Tetragonal BaAg2SbSi from first principles

BaAg2SbSi was modelled from SrAg2GeSi (I4mm) by replacing Sr by Ba, then replacing Ge by Sb.

How was it computed?
VASP relaxed the cell in r2SCAN, with PBE PAW potentials (Si, Ag, Sb, Ba_sv_GW), a 520 eV cutoff, Gaussian smearing of 0.1 eV. A copy was also relaxed with PBEsol (ABINIT), the machine-learned potential PET-OMat-S and LDA (VASP).

Computing times, on virtual CPUs of a shared AMD EPYC server
Method | k-points | One run
r2SCAN (VASP) | 8×8×8 | not given
PBEsol (ABINIT) | 8×8×8 | 3.1 min on 6 CPUs
LDA (VASP) | 8×8×8 | not given
r2SCAN-L (VASP) | 8×8×8 | not given
HSE06 (VASP) | 8×8×8 | not given
PET-OMat-S | n/a | under 1 s on 1 CPU
One run is the wall time to compute the 5-atom cell from scratch, at fixed geometry with those k-points, plus any analysis of its bands, orbitals and charges, which differs between methods. HSE06 (VASP) takes its exact exchange from every second k-point along each axis.

The density of states is a broadened average over interpolated bands, and can be 20% or more from the value at the Fermi level itself.

Where are the atoms?
The crystal is tetragonal (I4mm). Its primitive cell in POSCAR format:
BaAg2SbSi
1.0
-4.6715 0 0
0 4.6715 0
2.3357 -2.3357 -5.6101
Si Sb Ba Ag
1 1 1 2
Direct
0.3696 0.3696 0.7392
0.6061 0.6061 0.2123
0.9982 0.9982 0.9964
0.763 0.263 0.5261
0.263 0.763 0.5261

What is known of its stability?
At 0 K, PET-OMat-S finds no imaginary vibration in a supercell of 40 atoms.

What does the calculation predict?
Property | Method and value
Formation energy (eV/atom) | r2SCAN gives −0.436, PBEsol gives −0.415, PET-OMat-S gives −0.385
Volume per atom (Å³) | r2SCAN gives 24.49, PBEsol gives 23.51, PET-OMat-S gives 24.90, LDA gives 22.77
Bulk modulus (GPa) | PET-OMat-S gives 54
Density of states at E_F (states/eV per atom) | r2SCAN gives 0.25, PBEsol gives 0.27, LDA gives 0.27

It has no band gap in r2SCAN, and the states at the Fermi level are mainly Ag d, Si p and Sb p. It has none in HSE06 either.